Computed properties of Cu2NBr (P-4m2)

This crystal was modelled from Cu2NCl (C2; itself made from CuO by substitution) by replacing Cl by Br.

GPAW relaxed the cell in PBE, with GPAW's PBE PAW data sets, plane waves to 850 eV, Gaussian smearing of 0.1 eV. A copy was also relaxed with the machine-learned potential SevenNet-l3i5.

Computing times, on virtual CPUs of a shared server
Method | k-points | One run
PBE (GPAW) | 11×11×6 | 2.1 min on 2 CPUs
SevenNet-l3i5 | n/a | under 1 s on 1 CPU
One run is the wall time to compute the 4-atom cell from scratch, at fixed geometry with those k-points, plus any analysis of its bands, orbitals and charges, which differs between methods.

A machine-learned potential finds that this structure, once disturbed, distorts and gains at least 66 meV per atom. The density of states is a broadened average over interpolated bands, and can be 20% or more from the value at the Fermi level itself. The formation energy's elemental references include the Br2 molecule. The Fermi velocity is from interpolated bands, which at times puts it 10 to 20% too low.

data_Cu2NBr
_symmetry_space_group_name_H-M 'P-4m2'
_symmetry_Int_Tables_number 115
_cell_length_a 3.331
_cell_length_b 3.331
_cell_length_c 6.033
_cell_angle_alpha 90
_cell_angle_beta 90
_cell_angle_gamma 90
loop_
_atom_site_label
_atom_site_fract_x
_atom_site_fract_y
_atom_site_fract_z
N1 0.5 0.5 0.5
Br1 0.5 0.5 0
Cu1 0.5 0 0.337

At 0 K, SevenNet-l3i5 finds it unstable, with imaginary vibration in a supercell of 16 atoms (down to 26i cm⁻¹). In PBE it is unstable against its elements.

Property | PBE | SevenNet-l3i5
Formation energy (eV/atom) | 0.439 | 0.326
Volume per atom (Å³) | 16.74 | 16.87
Bulk modulus (GPa) | n/a | 87
Density of states at E_F (states/eV per atom) | 0.59 | n/a
Mean Fermi velocity (10⁵ m/s) | 4.4 | n/a

It has no band gap in PBE.